Monoclinic Pt2Cu4Al from first principles

This crystal was modelled from Co2Cu4Al (C2/m; itself made from Cu by substitution) by replacing Co by Pt.

We optimised the atoms and lattice with plane-wave PBEsol in VASP, keeping the symmetry.

Computing times, on virtual CPUs of a shared Intel Xeon server
Method | k-points | One run
PBEsol (VASP) | 14×14×7 | 2.7 min on 8 CPUs
TM (VASP) | 14×14×7 | 4.7 min on 12 CPUs
r2SCAN (VASP) | 14×14×7 | 5.1 min on 12 CPUs
One run is the wall time to compute the 7-atom cell from scratch, at fixed geometry with those k-points, plus any analysis of its bands, orbitals and charges, which differs between methods.

The density of states is a broadened average over interpolated bands, and can be 20% or more from the value at the Fermi level itself.

Formation energy (eV/atom): PBEsol gives −0.299
Volume per atom (Å³): PBEsol gives 12.92
Density of states at E_F (states/eV per atom): PBEsol gives 0.35

It has no band gap in PBEsol. The machine-learned potential SevenNet-l3i5 has no result, as it relaxes the parent to another structure.

The crystal is monoclinic (C2/m). Its primitive cell in POSCAR format:
Pt2Cu4Al
1.0
-2.7537 0 0
1.3769 5.4436 0.0607
0 -2.2526 -6.058
Al Pt Cu
1 2 4
Direct
0.5 0 0.5
0.2037 0.4073 0.6442
0.7963 0.5927 0.3558
0.9316 0.8632 0.7982
0.0684 0.1368 0.2018
0.3594 0.7188 0.0623
0.6406 0.2812 0.9377